Relaxed structures: CoSi4

In CoSi4, one Co atom in 5 was replaced by Ni, Zn or Pd. All runs used one cell of 25 atoms, in which the atoms and the lattice relaxed.

CoSi4 (I4/mmm), relaxed in N12 (VASP):
{"group": "I4/mmm", "cell": {"a": 3.643, "c": 10.047}, "sites": [["Co", "2a", 0, 0, 0], ["Si", "8g", 0, 0.5, 0.1352]]}

CoSi4 (I4/mmm), relaxed in r2SCAN+rVV10 (our DFT code):
{"group": "I4/mmm", "cell": {"a": 3.715, "c": 10.05}, "sites": [["Co", "2a", 0, 0, 0], ["Si", "8g", 0, 0.5, 0.133]]}

Ni substituting for Co in CoSi4 (I4/mmm), 1 in 5, relaxed in r2SCAN (our DFT code):
{"group": "I4/m", "cell": {"a": 8.333, "c": 10.085}, "sites": [["Co", "8h", 0.1021, 0.3006, 0.5], ["Ni", "2a", 0, 0, 0], ["Si", "8g", 0, 0.5, 0.133], ["Si", "16i", 0.0988, 0.8002, 0.3684], ["Si", "16i", 0.0995, 0.799, 0.1353]]}

Ni substituting for Co in CoSi4 (I4/mmm), 1 in 5, relaxed in PBEsol (our DFT code):
{"group": "I4/m", "cell": {"a": 8.306, "c": 10.096}, "sites": [["Co", "8h", 0.1021, 0.3006, 0.5], ["Ni", "2a", 0, 0, 0], ["Si", "8g", 0, 0.5, 0.1332], ["Si", "16i", 0.0987, 0.8002, 0.3683], ["Si", "16i", 0.0996, 0.799, 0.1356]]}

Ni substituting for Co in CoSi4 (I4/mmm), 1 in 5, relaxed in N12 (VASP):
{"group": "I4/m", "cell": {"a": 8.157, "c": 10.078}, "sites": [["Co", "8h", 0.1026, 0.3009, 0.5], ["Ni", "2a", 0, 0, 0], ["Si", "8g", 0, 0.5, 0.1353], ["Si", "16i", 0.0987, 0.7999, 0.3665], ["Si", "16i", 0.1, 0.7993, 0.1379]]}

Ni substituting for Co in CoSi4 (I4/mmm), 1 in 5, relaxed in r2SCAN+rVV10 (our DFT code):
{"group": "I4/m", "cell": {"a": 8.319, "c": 10.074}, "sites": [["Co", "8h", 0.102, 0.3006, 0.5], ["Ni", "2a", 0, 0, 0], ["Si", "8g", 0, 0.5, 0.133], ["Si", "16i", 0.0988, 0.8002, 0.3684], ["Si", "16i", 0.0996, 0.7991, 0.1353]]}

Ni substituting for Co in CoSi4 (I4/mmm), 1 in 5, relaxed in HSE06 (our DFT code):
{"group": "I4/m", "cell": {"a": 8.304, "c": 10.045}, "sites": [["Co", "8h", 0.1022, 0.3006, 0.5], ["Ni", "2a", 0, 0, 0], ["Si", "8g", 0, 0.5, 0.1332], ["Si", "16i", 0.0987, 0.8003, 0.3683], ["Si", "16i", 0.0993, 0.7989, 0.1357]]}

Zn substituting for Co in CoSi4 (I4/mmm), 1 in 5, relaxed in r2SCAN (our DFT code):
{"group": "I4/m", "cell": {"a": 8.363, "c": 10.3}, "sites": [["Co", "8h", 0.1057, 0.3015, 0.5], ["Si", "8g", 0, 0.5, 0.1334], ["Si", "16i", 0.0964, 0.7931, 0.1442], ["Si", "16i", 0.0976, 0.7986, 0.3728], ["Zn", "2a", 0, 0, 0]]}

Zn substituting for Co in CoSi4 (I4/mmm), 1 in 5, relaxed in PBEsol (our DFT code):
{"group": "I4/m", "cell": {"a": 8.332, "c": 10.306}, "sites": [["Co", "8h", 0.1054, 0.3017, 0.5], ["Si", "8g", 0, 0.5, 0.1336], ["Si", "16i", 0.0975, 0.7933, 0.1442], ["Si", "16i", 0.0976, 0.7988, 0.3727], ["Zn", "2a", 0, 0, 0]]}

Zn substituting for Co in CoSi4 (I4/mmm), 1 in 5, relaxed in N12 (VASP):
{"group": "I4/m", "cell": {"a": 8.16, "c": 10.323}, "sites": [["Co", "8h", 0.1076, 0.3031, 0.5], ["Si", "8g", 0, 0.5, 0.1361], ["Si", "16i", 0.0967, 0.7944, 0.1482], ["Si", "16i", 0.0976, 0.798, 0.3718], ["Zn", "2a", 0, 0, 0]]}

Zn substituting for Co in CoSi4 (I4/mmm), 1 in 5, relaxed in r2SCAN+rVV10 (our DFT code):
{"group": "I4/m", "cell": {"a": 8.347, "c": 10.289}, "sites": [["Co", "8h", 0.1058, 0.3016, 0.5], ["Si", "8g", 0, 0.5, 0.1334], ["Si", "16i", 0.0966, 0.7933, 0.1441], ["Si", "16i", 0.0976, 0.7986, 0.3728], ["Zn", "2a", 0, 0, 0]]}

Zn substituting for Co in CoSi4 (I4/mmm), 1 in 5, relaxed in HSE06 (our DFT code):
{"group": "I4/m", "cell": {"a": 8.336, "c": 10.279}, "sites": [["Co", "8h", 0.1069, 0.3012, 0.5], ["Si", "8g", 0, 0.5, 0.1336], ["Si", "16i", 0.0946, 0.7927, 0.1452], ["Si", "16i", 0.0973, 0.7982, 0.3731], ["Zn", "2a", 0, 0, 0]]}

Pd substituting for Co in CoSi4 (I4/mmm), 1 in 5, relaxed in r2SCAN (our DFT code):
{"group": "P-1", "cell": {"a": 7.781, "b": 7.813, "c": 7.844, "alpha": 100.45, "beta": 113.96, "gamma": 114.06}, "sites": [["Co", "2i", 0.1025, 0.4018, 0.7004], ["Co", "2i", 0.2969, 0.202, 0.0969], ["Pd", "1f", 0.5, 0, 0.5], ["Si", "2i", 0.0198, 0.8621, 0.8932], ["Si", "2i", 0.0239, 0.3786, 0.3803], ["Si", "2i", 0.1615, 0.9409, 0.5008], ["Si", "2i", 0.1677, 0.4133, 0.0145], ["Si", "2i", 0.2027, 0.643, 0.2837], ["Si", "2i", 0.2408, 0.1932, 0.786], ["Si", "2i", 0.3496, 0.2179, 0.41], ["Si", "2i", 0.3852, 0.7346, 0.9097], ["Si", "2i", 0.4173, 0.465, 0.6901], ["Si", "2i", 0.4221, 0.9833, 0.1648]]}

Pd substituting for Co in CoSi4 (I4/mmm), 1 in 5, relaxed in PBEsol (our DFT code):
{"group": "P-1", "cell": {"a": 7.727, "b": 7.766, "c": 7.835, "alpha": 100.0, "beta": 114.17, "gamma": 113.99}, "sites": [["Co", "2i", 0.1017, 0.4013, 0.6998], ["Co", "2i", 0.2974, 0.2016, 0.0974], ["Pd", "1f", 0.5, 0, 0.5], ["Si", "2i", 0.0214, 0.8633, 0.8929], ["Si", "2i", 0.0221, 0.3757, 0.3799], ["Si", "2i", 0.1619, 0.9395, 0.5038], ["Si", "2i", 0.1665, 0.4136, 0.0133], ["Si", "2i", 0.2055, 0.6437, 0.2837], ["Si", "2i", 0.2416, 0.192, 0.7871], ["Si", "2i", 0.3514, 0.2207, 0.4105], ["Si", "2i", 0.3833, 0.7324, 0.9106], ["Si", "2i", 0.4187, 0.4661, 0.6898], ["Si", "2i", 0.4262, 0.9832, 0.1667]]}

Pd substituting for Co in CoSi4 (I4/mmm), 1 in 5, relaxed in N12 (VASP):
{"group": "P-1", "cell": {"a": 7.571, "b": 7.629, "c": 7.765, "alpha": 98.49, "beta": 114.77, "gamma": 114.34}, "sites": [["Co", "2i", 0.098, 0.3993, 0.6982], ["Co", "2i", 0.2988, 0.2003, 0.0993], ["Pd", "1f", 0.5, 0, 0.5], ["Si", "2i", 0.0246, 0.372, 0.3799], ["Si", "2i", 0.0256, 0.8634, 0.8912], ["Si", "2i", 0.1615, 0.9407, 0.5102], ["Si", "2i", 0.1616, 0.4138, 0.0114], ["Si", "2i", 0.2133, 0.643, 0.2818], ["Si", "2i", 0.2438, 0.1885, 0.7889], ["Si", "2i", 0.3525, 0.2274, 0.4137], ["Si", "2i", 0.3767, 0.7307, 0.909], ["Si", "2i", 0.423, 0.4657, 0.6911], ["Si", "2i", 0.4315, 0.9777, 0.1674]]}

Pd substituting for Co in CoSi4 (I4/mmm), 1 in 5, relaxed in r2SCAN+rVV10 (our DFT code):
{"group": "P-1", "cell": {"a": 7.765, "b": 7.796, "c": 7.835, "alpha": 100.33, "beta": 114.05, "gamma": 114.07}, "sites": [["Co", "2i", 0.1022, 0.4017, 0.7003], ["Co", "2i", 0.2971, 0.2018, 0.097], ["Pd", "1f", 0.5, 0, 0.5], ["Si", "2i", 0.0196, 0.8623, 0.8928], ["Si", "2i", 0.0229, 0.3777, 0.3799], ["Si", "2i", 0.1622, 0.9406, 0.5019], ["Si", "2i", 0.1679, 0.4136, 0.0146], ["Si", "2i", 0.2031, 0.643, 0.2835], ["Si", "2i", 0.2404, 0.1928, 0.7861], ["Si", "2i", 0.351, 0.219, 0.4106], ["Si", "2i", 0.385, 0.7342, 0.9101], ["Si", "2i", 0.4172, 0.4652, 0.6899], ["Si", "2i", 0.4226, 0.983, 0.165]]}

Pd substituting for Co in CoSi4 (I4/mmm), 1 in 5, relaxed in HSE06 (our DFT code):
{"group": "P-1", "cell": {"a": 7.743, "b": 7.777, "c": 7.825, "alpha": 100.46, "beta": 113.89, "gamma": 114.02}, "sites": [["Co", "2i", 0.1019, 0.4011, 0.7004], ["Co", "2i", 0.2975, 0.202, 0.0973], ["Pd", "1f", 0.5, 0, 0.5], ["Si", "2i", 0.0222, 0.8626, 0.8948], ["Si", "2i", 0.0257, 0.3784, 0.3817], ["Si", "2i", 0.1601, 0.9411, 0.4996], ["Si", "2i", 0.1646, 0.4121, 0.0128], ["Si", "2i", 0.2058, 0.6425, 0.2864], ["Si", "2i", 0.2439, 0.1937, 0.7879], ["Si", "2i", 0.3472, 0.2175, 0.4088], ["Si", "2i", 0.3821, 0.734, 0.9073], ["Si", "2i", 0.4193, 0.4648, 0.6918], ["Si", "2i", 0.4261, 0.9841, 0.1672]]}
